Relaxed structures: CdSe

One point defect at a time was put into CdSe: Se vacancy; Cd vacancy. The perfect cell has 36 atoms. Its lattice was held, and the atoms relaxed.

CdSe (P63mc), relaxed in RPBE (SIESTA):
{"group": "P6_3mc", "cell": {"a": 4.461, "c": 7.262}, "sites": [["Cd", "2b", "1/3", "2/3", 0.0003], ["Se", "2b", "1/3", "2/3", 0.6239]]}

A neutral Se vacancy in CdSe (P63mc), 36-atom cell, relaxed in r2SCAN (VASP):
{"group": "R3m", "cell": {"a": 13.03, "c": 21.253}, "sites": [["Cd", "3a", 0, 0, 0.2753], ["Cd", "3a", 0, 0, 0.6107], ["Cd", "3a", 0, 0, 0.9885], ["Cd", "9b", 0.104, 0.2079, 0.1017], ["Cd", "9b", 0.1091, 0.2182, 0.784], ["Cd", "9b", 0.111, 0.5555, 0.1099], ["Cd", "18c", 0.0026, 0.3341, 0.9416], ["Se", "3a", 0, 0, 0.4003], ["Se", "3a", 0, 0, 0.7367], ["Se", "9b", 0.1039, 0.2078, 0.9106], ["Se", "9b", 0.1098, 0.2197, 0.2293], ["Se", "9b", 0.1111, 0.2222, 0.5684], ["Se", "18c", 0.0038, 0.3335, 0.7354]]}

A neutral Se vacancy in CdSe (P63mc), 36-atom cell, relaxed in PBE (VASP):
{"group": "R3m", "cell": {"a": 13.162, "c": 21.481}, "sites": [["Cd", "3a", 0, 0, 0.3269], ["Cd", "3a", 0, 0, 0.6078], ["Cd", "3a", 0, 0, 0.9441], ["Cd", "9b", 0.109, 0.2179, 0.1177], ["Cd", "9b", 0.1102, 0.2205, 0.4371], ["Cd", "9b", 0.111, 0.222, 0.7763], ["Cd", "18c", 0.0006, 0.3364, 0.9408], ["Se", "3a", 0, 0, 0.0699], ["Se", "3a", 0, 0, 0.7329], ["Se", "9b", 0.1037, 0.2074, 0.2435], ["Se", "9b", 0.1103, 0.2205, 0.5636], ["Se", "9b", 0.1109, 0.2219, 0.9013], ["Se", "18c", 0.0022, 0.338, 0.7346]]}

A neutral Se vacancy in CdSe (P63mc), 36-atom cell, relaxed in RPBE (SIESTA):
{"group": "R3m", "cell": {"a": 13.383, "c": 21.787}, "sites": [["Cd", "3a", 0, 0, 0.2735], ["Cd", "3a", 0, 0, 0.6103], ["Cd", "3a", 0, 0, 0.9994], ["Cd", "9b", 0.1053, 0.5527, 0.7716], ["Cd", "9b", 0.1088, 0.2175, 0.7845], ["Cd", "9b", 0.1109, 0.2217, 0.4426], ["Cd", "18c", 0.0014, 0.3377, 0.6067], ["Se", "3a", 0, 0, 0.3991], ["Se", "3a", 0, 0, 0.7363], ["Se", "9b", 0.1034, 0.2068, 0.91], ["Se", "9b", 0.1105, 0.2211, 0.2307], ["Se", "9b", 0.111, 0.222, 0.5678], ["Se", "18c", 0.002, 0.3301, 0.7341]]}

A neutral Cd vacancy in CdSe (P63mc), 36-atom cell, spin-polarized, relaxed in r2SCAN (VASP):
{"group": "R3m", "cell": {"a": 13.03, "c": 21.253}, "sites": [["Cd", "3a", 0, 0, 0.2774], ["Cd", "3a", 0, 0, 0.6115], ["Cd", "9b", 0.1064, 0.2127, 0.1095], ["Cd", "9b", 0.1105, 0.5553, 0.1114], ["Cd", "9b", 0.1109, 0.2219, 0.7806], ["Cd", "18c", 0.0023, 0.3299, 0.944], ["Se", "3a", 0, 0, 0.0598], ["Se", "3a", 0, 0, 0.4031], ["Se", "3a", 0, 0, 0.7364], ["Se", "9b", 0.1061, 0.2121, 0.9048], ["Se", "9b", 0.1105, 0.5553, 0.9027], ["Se", "9b", 0.1107, 0.5553, 0.2368], ["Se", "18c", 0.0008, 0.334, 0.7368]]}

A neutral Cd vacancy in CdSe (P63mc), 36-atom cell, spin-polarized, relaxed in PBE (VASP) (doubtful):
{"group": "R3m", "cell": {"a": 13.162, "c": 21.481}, "sites": [["Cd", "3a", 0, 0, 0.6104], ["Cd", "3a", 0, 0, 0.9455], ["Cd", "9b", 0.1069, 0.2139, 0.4432], ["Cd", "9b", 0.1104, 0.5552, 0.7817], ["Cd", "9b", 0.1106, 0.5553, 0.4445], ["Cd", "18c", 0.0031, 0.3296, 0.2767], ["Se", "3a", 0, 0, 0.0704], ["Se", "3a", 0, 0, 0.395], ["Se", "3a", 0, 0, 0.7361], ["Se", "9b", 0.105, 0.2099, 0.2387], ["Se", "9b", 0.1106, 0.5553, 0.2359], ["Se", "9b", 0.1106, 0.5553, 0.57], ["Se", "18c", 0.0009, 0.3339, 0.0697]]}

A neutral Cd vacancy in CdSe (P63mc), 36-atom cell, spin-polarized, relaxed in RPBE (SIESTA):
{"group": "R3m", "cell": {"a": 13.383, "c": 21.787}, "sites": [["Cd", "3a", 0, 0, 0.2777], ["Cd", "3a", 0, 0, 0.6121], ["Cd", "9b", 0.1064, 0.2127, 0.1097], ["Cd", "9b", 0.1103, 0.5551, 0.4465], ["Cd", "9b", 0.1107, 0.5554, 0.1116], ["Cd", "18c", 0.0021, 0.3306, 0.9439], ["Se", "3a", 0, 0, 0.0607], ["Se", "3a", 0, 0, 0.4034], ["Se", "3a", 0, 0, 0.7371], ["Se", "9b", 0.1079, 0.2157, 0.9041], ["Se", "9b", 0.1108, 0.5554, 0.2371], ["Se", "9b", 0.111, 0.2221, 0.2362], ["Se", "18c", 0.0004, 0.3343, 0.7368]]}
